Relaxed structures: AgAlTe2

In AgAlTe2, one Al atom in 8 was replaced by B, C or W. All runs used one cell of 32 atoms, in which the atoms and the lattice relaxed.

B substituting for Al in AgAlTe2 (I-42d), 1 in 8, relaxed in r2SCAN:
{"group": "I-4", "cell": {"a": 8.964, "c": 23.802}, "sites": [["Ag", "4e", 0, 0, 0.2573], ["Ag", "4f", 0, 0.5, 0.5018], ["Ag", "8g", 0.2411, 0.2461, 0.8777], ["Al", "2b", 0, 0, 0.5], ["Al", "2c", 0, 0.5, 0.25], ["Al", "2d", 0, 0.5, 0.75], ["Al", "8g", 0.24, 0.2441, 0.1218], ["B", "2a", 0, 0, 0], ["Te", "8g", 0.0086, 0.2558, 0.1892], ["Te", "8g", 0.0093, 0.7851, 0.9455], ["Te", "8g", 0.0097, 0.7596, 0.4374], ["Te", "8g", 0.0138, 0.2676, 0.6827]]}

B substituting for Al in AgAlTe2 (I-42d), 1 in 8, relaxed in PBEsol:
{"group": "I-4", "cell": {"a": 8.825, "c": 23.843}, "sites": [["Ag", "4e", 0, 0, 0.2577], ["Ag", "4f", 0, 0.5, 0.5016], ["Ag", "8g", 0.2405, 0.244, 0.8777], ["Al", "2b", 0, 0, 0.5], ["Al", "2c", 0, 0.5, 0.25], ["Al", "2d", 0, 0.5, 0.75], ["Al", "8g", 0.2407, 0.2434, 0.1217], ["B", "2a", 0, 0, 0], ["Te", "8g", 0.0064, 0.783, 0.946], ["Te", "8g", 0.0065, 0.7568, 0.4372], ["Te", "8g", 0.0068, 0.2521, 0.1896], ["Te", "8g", 0.0096, 0.2651, 0.6824]]}

C substituting for Al in AgAlTe2 (I-42d), 1 in 8, relaxed in r2SCAN:
{"group": "I-4", "cell": {"a": 8.971, "c": 23.761}, "sites": [["Ag", "4e", 0, 0, 0.2574], ["Ag", "4f", 0, 0.5, 0.5025], ["Ag", "8g", 0.2404, 0.2434, 0.878], ["Al", "2b", 0, 0, 0.5], ["Al", "2c", 0, 0.5, 0.25], ["Al", "2d", 0, 0.5, 0.75], ["Al", "8g", 0.2421, 0.2434, 0.1215], ["C", "2a", 0, 0, 0], ["Te", "8g", 0.0091, 0.783, 0.9461], ["Te", "8g", 0.01, 0.7597, 0.4374], ["Te", "8g", 0.0106, 0.2556, 0.1892], ["Te", "8g", 0.0116, 0.2675, 0.6826]]}

C substituting for Al in AgAlTe2 (I-42d), 1 in 8, relaxed in PBEsol:
{"group": "I-4", "cell": {"a": 8.836, "c": 23.771}, "sites": [["Ag", "4e", 0, 0, 0.2581], ["Ag", "4f", 0, 0.5, 0.5018], ["Ag", "8g", 0.2396, 0.2404, 0.878], ["Al", "2b", 0, 0, 0.5], ["Al", "2c", 0, 0.5, 0.25], ["Al", "2d", 0, 0.5, 0.75], ["Al", "8g", 0.2421, 0.757, 0.8786], ["C", "2a", 0, 0, 0], ["Te", "8g", 0.0059, 0.7812, 0.9469], ["Te", "8g", 0.0068, 0.2653, 0.6821], ["Te", "8g", 0.007, 0.7571, 0.4371], ["Te", "8g", 0.0093, 0.2516, 0.1896]]}

W substituting for Al in AgAlTe2 (I-42d), 1 in 8, spin-polarized, relaxed in r2SCAN:
{"group": "I-4", "cell": {"a": 9.008, "c": 24.282}, "sites": [["Ag", "4e", 0, 0, 0.2482], ["Ag", "4f", 0, 0.5, 0.0004], ["Ag", "8g", 0.247, 0.2494, 0.8754], ["Al", "2b", 0, 0, 0.5], ["Al", "2c", 0, 0.5, 0.25], ["Al", "2d", 0, 0.5, 0.75], ["Al", "8g", 0.2466, 0.2482, 0.6257], ["Te", "8g", 0.0076, 0.2595, 0.6883], ["Te", "8g", 0.0096, 0.7612, 0.4375], ["Te", "8g", 0.0118, 0.2621, 0.187], ["Te", "8g", 0.0132, 0.7612, 0.9381], ["W", "2a", 0, 0, 0]]}

W substituting for Al in AgAlTe2 (I-42d), 1 in 8, spin-polarized, relaxed in PBEsol:
{"group": "I-4", "cell": {"a": 8.877, "c": 24.274}, "sites": [["Ag", "4e", 0, 0, 0.2484], ["Ag", "4f", 0, 0.5, 0.5001], ["Ag", "8g", 0.2485, 0.2495, 0.8754], ["Al", "2b", 0, 0, 0.5], ["Al", "2c", 0, 0.5, 0.25], ["Al", "2d", 0, 0.5, 0.75], ["Al", "8g", 0.2465, 0.2494, 0.6256], ["Te", "8g", 0.0042, 0.2565, 0.6882], ["Te", "8g", 0.0075, 0.7578, 0.4377], ["Te", "8g", 0.0086, 0.2589, 0.187], ["Te", "8g", 0.0088, 0.7603, 0.9386], ["W", "2a", 0, 0, 0]]}
